Tetragonal Mn2CuNiIn8 from first principles

Mn2CuNiIn8 was modelled from MnCuIn4 (I422; itself made from Al2Cu by substitution) by replacing 50% of the Cu by Au in an ordered pattern, then replacing Au by Ni.

How was it computed?
The geometry is from PBE (GPAW, 600 eV cutoff) under symmetry constraints. Values from the machine-learned potential MACE-MPA-0 follow a separate relaxation.

Computing times, on virtual CPUs of a shared server
Method | k-points | One run
PBE (GPAW) | 6×5×5 | 4.4 min on 8 CPUs
MACE-MPA-0 | n/a | under 1 s on 1 CPU
One run is the wall time to compute the 12-atom cell from scratch, at fixed geometry with those k-points, plus any analysis of its bands, orbitals and charges, which differs between methods.

The density of states is a broadened average over interpolated bands, and can be 20% or more from the value at the Fermi level itself. The formation energy's elemental references include antiferromagnetic fcc Mn. Bulk Mn2CuNiIn8 was computed with one antiparallel order, which can lower its symmetry. At its relaxed geometry under PBE, the parallel order ends about 155 meV per magnetic atom higher, and no other order was tried.

What does the calculation predict?
Formation energy (eV/atom): PBE gives 0.008, MACE-MPA-0 gives 0.013
Spin moment per atom (μB): PBE gives 0.01
Volume per atom (Å³): PBE gives 20.27, MACE-MPA-0 gives 20.35
Bulk modulus (GPa): MACE-MPA-0 gives 57
Density of states within 0.4 eV of E_F (states/eV per atom): PBE gives 0.47

It has no band gap in PBE.

What is known of its stability?
At 0 K, MACE-MPA-0 finds no imaginary vibration at the zone centre.

Where are the atoms?
data_Mn2CuNiIn8
_symmetry_space_group_name_H-M 'P422'
_symmetry_Int_Tables_number 89
_cell_length_a 6.53
_cell_length_b 6.53
_cell_length_c 5.703
_cell_angle_alpha 90
_cell_angle_beta 90
_cell_angle_gamma 90
loop_
_atom_site_label
_atom_site_fract_x
_atom_site_fract_y
_atom_site_fract_z
Mn1 0 0 0.5
Mn2 0.5 0.5 0
Ni1 0 0 0
Cu1 0.5 0.5 0.5
In1 0.1787 0.3158 0.2466